Relaxed structures: ZrTiSe4

In a sheet of ZrTiSe4, one Se atom in 24 (next to 2 Ti and 1 Zr) was replaced by Cl or Sb. All runs used one cell of 36 atoms, in which the atoms and the in-plane lattice relaxed.

Cl substituting for Se (next to 2 Ti and 1 Zr) in a sheet of ZrTiSe4, 1 in 24, relaxed in PBEsol:
36
Lattice="0 -12.516 0 10.8346 6.258 0 0 0 16.2089" pbc="T T F"
Se 0.009 -8.264 6.52
Se 3.602 -8.264 6.52
Se 7.241 -8.258 6.531
Se 5.462 -5.265 6.546
Se 3.621 -2 6.537
Se 7.205 -2 6.531
Se 8.985 0.993 6.546
Se 10.825 4.258 6.537
Se 1.806 -5.317 6.574
Se 9.029 -5.288 6.576
Se 1.806 0.95 6.567
Se 5.418 0.97 6.576
Ti 3.767 -6.207 8.015
Ti 10.679 0.051 8.015
Zr 1.806 -9.447 8.085
Ti 7.272 -6.249 8.135
Zr 1.806 -3.193 8.088
Zr 5.438 -3.088 8.148
Zr 9.038 -3.137 8.101
Ti 0.024 -0.032 8.132
Ti 3.587 -0.032 8.132
Ti 7.174 0.009 8.135
Zr 5.408 3.12 8.101
Zr 9.008 3.17 8.148
Cl 1.806 -7.251 9.465
Se 5.406 -7.197 9.63
Se 9.04 -0.94 9.63
Se 0.012 -10.5 9.701
Se 9.037 -7.223 9.692
Se 3.62 -4.292 9.681
Se 7.251 -4.241 9.717
Se 1.806 -0.993 9.658
Se 5.409 -0.965 9.692
Se 3.599 2.016 9.701
Se 7.196 2.017 9.717
Se 10.826 1.966 9.681

Sb substituting for Se (next to 2 Ti and 1 Zr) in a sheet of ZrTiSe4, 1 in 24, relaxed in PBEsol:
36
Lattice="0 -12.4602 0 10.8126 6.2301 0 0 0 16.2089" pbc="T T F"
Se 3.637 -8.248 6.449
Se 10.78 -2.018 6.449
Se 7.233 -8.232 6.537
Se 1.802 -5.247 6.503
Se 5.463 -5.232 6.541
Se 3.624 -1.99 6.53
Se 7.184 -2.002 6.537
Se 1.802 0.922 6.548
Se 8.954 0.998 6.541
Se 10.793 4.24 6.53
Se 9.013 -5.282 6.584
Se 5.404 0.948 6.584
Ti 3.641 -6.226 7.939
Ti 10.776 0.004 7.939
Zr 1.802 -9.38 7.975
Ti 7.198 -6.247 8.126
Ti 10.795 -6.226 8.131
Zr 1.802 -3.088 8.095
Zr 8.997 -3.123 8.113
Ti 3.622 0.004 8.131
Ti 7.219 -0.017 8.126
Zr 5.419 3.107 8.113
Zr 5.396 -3.123 8.158
Zr 9.021 3.108 8.158
Se 5.36 -7.195 9.631
Se 9.056 -0.965 9.631
Se 0.038 -10.398 9.689
Se 3.566 -10.398 9.689
Se 9.018 -7.182 9.687
Se 0.056 -4.311 9.684
Se 3.548 -4.311 9.684
Se 7.21 -4.236 9.723
Se 1.802 -0.96 9.657
Se 5.398 -0.952 9.687
Se 7.207 1.994 9.723
Sb 1.802 -7.11 9.934
